Computed properties of Al3As2N (Cmc21)

Al3As2N was derived from AlN (P63mc) by replacing 66.7% of the N by As in an ordered pattern.

How was it computed?
The geometry is from r2SCAN (VASP, 520 eV cutoff) under symmetry constraints. Single-point runs followed with the hybrid HSE06 (VASP). Values from PBEsol (VASP) follow a separate relaxation.

Computing times, on virtual CPUs of a shared Intel Xeon server
Method | k-points | One run
r2SCAN (VASP) | 5×6×6 | 4.7 min on 1 CPU
PBEsol (VASP) | 5×6×6 | 2.8 min on 1 CPU
LAK (VASP) | 5×6×6 | 7.5 min on 1 CPU
rMS-RPBEl (VASP) | 5×6×6 | 4.8 min on 1 CPU
B1WC (VASP) | 3×3×3 | 2.7 min on 4 CPUs
HSE06 (VASP) | 3×3×3 | 2.8 min on 4 CPUs
One run is the wall time to compute the 12-atom cell from scratch, at fixed geometry with those k-points, plus any analysis of its bands, orbitals and charges, which differs between methods.

The thermal expansion is from quasi-harmonic theory to first order, for the perfect crystal. Against 74 measured crystals, r2SCAN's mean coefficient was typically 10% off, and one time in ten 30% or more. PBEsol's was no worse, at 9% and 21%. The phonons were computed in supercells, with k-meshes of their own. The learned potential's expansion is only a rough guide: typically 10% off PBEsol's, and at times a third or more.

Where are the atoms?
{"space_group": "Cmc21 (No. 36)", "abc_angstrom": [11.173, 6.344, 5.953], "angles": [90, 90, 90], "sites": [["As", "8b", 0.3413, 0.3244, 0.1179], ["N", "4a", 0, 0.3545, 0.1149], ["Al", "8b", 0.1397, 0.199, 0.0261], ["Al", "4a", 0, 0.3853, 0.4422]]}

What is known of its stability?
At 0 K, r2SCAN finds no imaginary vibration at the zone centre. Its r2SCAN energy of mixing from AlN and AlAs in the P63mc structure is +154 meV/atom.

What does the calculation predict?
Property | Method and value
Band gap (eV) | r2SCAN gives 1.98, HSE06 gives 2.29, PBEsol gives 1.45
Formation energy (eV/atom) | r2SCAN gives −0.828, PBEsol gives −0.674
Volume per atom (Å³) | r2SCAN gives 17.58, PBEsol gives 17.59
Mean linear thermal expansion coefficient at 300 K (10⁻⁶/K) | r2SCAN gives 3.97, PBEsol gives 3.63

In r2SCAN the gap is indirect; the valence edge is mainly As p.